Relaxed structures: SrFCl

In SrFCl, one Cl atom in 8 was replaced by S, Se or Br. All runs used one cell of 24 atoms, in which the atoms and the lattice relaxed.

Br substituting for Cl in SrFCl (P4/nmm), 1 in 8, relaxed in r2SCAN (VASP):
{"group": "I4mm", "cell": {"a": 8.283, "c": 14.061}, "sites": [["Br", "2a", 0, 0, 0.3197], ["Cl", "2a", 0, 0, 0.8239], ["Cl", "4b", 0, 0.5, 0.323], ["Cl", "8c", 0.2481, 0.2481, 0.6765], ["F", "8d", 0, 0.2501, 0.0005], ["F", "8d", 0, 0.2512, 0.5], ["Sr", "2a", 0, 0, 0.0973], ["Sr", "2a", 0, 0, 0.5991], ["Sr", "4b", 0, 0.5, 0.1009], ["Sr", "8c", 0.2482, 0.2482, 0.901]]}

Br substituting for Cl in SrFCl (P4/nmm), 1 in 8, relaxed in PBEsol (VASP):
{"group": "I4mm", "cell": {"a": 8.21, "c": 13.925}, "sites": [["Br", "2a", 0, 0, 0.319], ["Cl", "2a", 0, 0, 0.8229], ["Cl", "4b", 0, 0.5, 0.3221], ["Cl", "8c", 0.2483, 0.2483, 0.6776], ["F", "8d", 0, 0.2502, 0.0004], ["F", "8d", 0, 0.2512, 0.5], ["Sr", "2a", 0, 0, 0.0976], ["Sr", "2a", 0, 0, 0.5998], ["Sr", "4b", 0, 0.5, 0.1016], ["Sr", "8c", 0.2482, 0.2482, 0.9003]]}
